Relaxed structures: Au3Ag2In

Films of Au3Ag2In with (001) faces were cut to different thicknesses. Each has the bulk's composition, and bare surfaces. Indices refer to the conventional cell of the ordered crystal (P2/m). On the tetragonal axes of the simpler crystal in which Ag and In aren't told apart, (001) is of the type {110}. The in-plane lattice was held at the bulk's, and all atoms relaxed.

Au3Ag2In (P2/m), relaxed in PBEsol:
{"group": "P2/m", "cell": {"a": 4.221, "b": 7.818, "c": 6.689, "beta": 107.44}, "sites": [["Ag", "1a", 0, 0, 0], ["Ag", "1b", 0, 0.5, 0], ["Ag", "2m", 0.3312, 0, 0.6626], ["Au", "2j", 0.5, 0.2398, 0], ["Au", "4o", 0.1666, 0.2493, 0.3338], ["In", "2n", 0.3434, 0.5, 0.6848]]}

The (001) surface of Au3Ag2In (P2/m), 6.4 Å film, relaxed in r2SCAN:
12
Lattice="7.7769 0 0 0 4.2998 0 0 0 17.3104" pbc="T T F"
In 3.888 0.111 6.236
Ag 0 0.111 6.586
Au 1.923 2.261 6.586
Au 5.854 2.261 6.586
Au 2.036 0.111 8.655
Au 5.741 0.111 8.655
Ag 0 2.261 8.655
Ag 3.888 2.261 8.655
Ag 0 0.111 10.724
Au 1.923 2.261 10.724
Au 5.854 2.261 10.724
In 3.888 0.111 11.074

The (001) surface of Au3Ag2In (P2/m), 6.4 Å film, relaxed in PBEsol:
12
Lattice="7.8147 0 0 0 4.2219 0 0 0 17.3104" pbc="T T F"
In 3.907 0.109 6.312
Ag 0 0.109 6.609
Au 1.929 2.22 6.637
Au 5.885 2.22 6.637
Au 2.015 0.109 8.655
Au 5.799 0.109 8.655
Ag 0 2.22 8.655
Ag 3.907 2.22 8.655
Ag 0 0.109 10.701
Au 1.929 2.22 10.673
Au 5.885 2.22 10.673
In 3.907 0.109 10.999

The (001) surface of Au3Ag2In (P2/m), 12.8 Å film, relaxed in r2SCAN:
24
Lattice="7.7769 0 0 0 4.2998 0 0 0 23.696" pbc="T T F"
In 3.888 0.148 6.196
Ag 0 0.149 6.509
Au 2.006 2.299 6.566
Au 5.77 2.299 6.566
Au 1.959 0.152 8.574
Au 5.818 0.152 8.574
Ag 0 2.303 8.613
Ag 3.888 2.304 8.7
Ag 0 0.162 10.717
In 3.888 0.162 10.685
Au 1.907 2.312 10.811
Au 5.87 2.312 10.811
Au 1.907 0.17 12.885
Au 5.87 0.17 12.885
Ag 0 2.32 12.979
In 3.888 2.321 13.011
Ag 3.888 0.178 14.996
Ag 0 0.179 15.083
Au 1.959 2.33 15.122
Au 5.818 2.33 15.122
Au 2.006 0.184 17.13
Au 5.77 0.184 17.13
Ag 0 2.333 17.187
In 3.888 2.334 17.5

The (001) surface of Au3Ag2In (P2/m), 12.8 Å film, relaxed in PBEsol:
24
Lattice="7.8147 0 0 0 4.2219 0 0 0 23.696" pbc="T T F"
In 3.907 0.156 6.351
Ag 0 0.156 6.601
Au 1.986 2.267 6.667
Au 5.828 2.267 6.667
Au 1.941 0.158 8.654
Au 5.874 0.158 8.654
Ag 0 2.269 8.676
Ag 3.907 2.269 8.717
In 3.907 0.161 10.694
Ag 0 0.161 10.769
Au 1.922 2.272 10.81
Au 5.893 2.272 10.81
Au 1.922 0.165 12.887
Au 5.893 0.165 12.887
Ag 0 2.276 12.927
In 3.907 2.276 13.002
Ag 0 0.168 15.02
Ag 3.907 0.168 14.979
Au 1.941 2.28 15.042
Au 5.874 2.28 15.042
Au 1.986 0.17 17.029
Au 5.828 0.17 17.029
Ag 0 2.281 17.095
In 3.907 2.281 17.345

The (001) surface of Au3Ag2In (P2/m), 19.2 Å film, relaxed in r2SCAN:
36
Lattice="7.7769 0 0 0 4.2998 0 0 0 30.0817" pbc="T T F"
In 3.888 0.193 6.108
Ag 0 0.193 6.466
Au 2.01 2.342 6.512
Au 5.767 2.342 6.512
Au 1.96 0.194 8.529
Au 5.817 0.194 8.529
Ag 0 2.345 8.57
Ag 3.888 2.345 8.64
In 3.888 0.2 10.626
Ag 0 0.2 10.697
Au 1.912 2.35 10.742
Au 5.865 2.35 10.742
Au 1.939 0.209 12.867
Au 5.838 0.209 12.867
Ag 0 2.36 12.884
In 3.888 2.36 12.966
Ag 0 0.221 15.041
Ag 3.888 0.221 15.041
Au 1.902 2.371 15.041
Au 5.875 2.371 15.041
In 3.888 2.383 17.116
Au 1.939 0.234 17.215
Au 5.838 0.234 17.215
Ag 0 2.383 17.198
Au 1.912 2.393 19.339
Au 5.865 2.393 19.339
Ag 0 0.243 19.385
In 3.888 0.243 19.455
Ag 3.888 2.397 21.442
Ag 0 2.397 21.512
Au 1.96 0.249 21.552
Au 5.817 0.249 21.552
Ag 0 0.25 23.616
Au 2.01 2.4 23.57
Au 5.767 2.4 23.57
In 3.888 0.25 23.974

The (001) surface of Au3Ag2In (P2/m), 19.2 Å film, relaxed in PBEsol:
36
Lattice="7.8147 0 0 0 4.2219 0 0 0 30.0817" pbc="T T F"
In 3.907 0.179 6.324
Ag 0 0.179 6.599
Au 1.986 2.289 6.662
Au 5.829 2.289 6.662
Au 1.946 0.181 8.656
Au 5.868 0.181 8.656
Ag 0 2.293 8.684
Ag 3.907 2.294 8.717
In 3.907 0.19 10.693
Ag 0 0.19 10.788
Au 1.926 2.301 10.805
Au 5.889 2.301 10.805
Au 1.94 0.202 12.914
Au 5.874 0.202 12.914
Ag 0 2.313 12.904
In 3.907 2.315 13.014
Ag 0 0.217 15.041
Ag 3.907 0.217 15.041
Au 1.891 2.328 15.041
Au 5.923 2.328 15.041
In 3.907 2.342 17.067
Au 1.94 0.232 17.168
Au 5.874 0.232 17.168
Ag 0 2.343 17.178
Ag 0 0.244 19.293
Au 1.926 2.356 19.277
Au 5.889 2.356 19.277
In 3.907 0.245 19.389
Au 1.946 0.254 21.426
Au 5.868 0.254 21.426
Ag 0 2.363 21.398
Ag 3.907 2.363 21.365
Au 1.986 2.368 23.42
Au 5.829 2.368 23.42
Ag 0 0.256 23.482
In 3.907 0.256 23.757
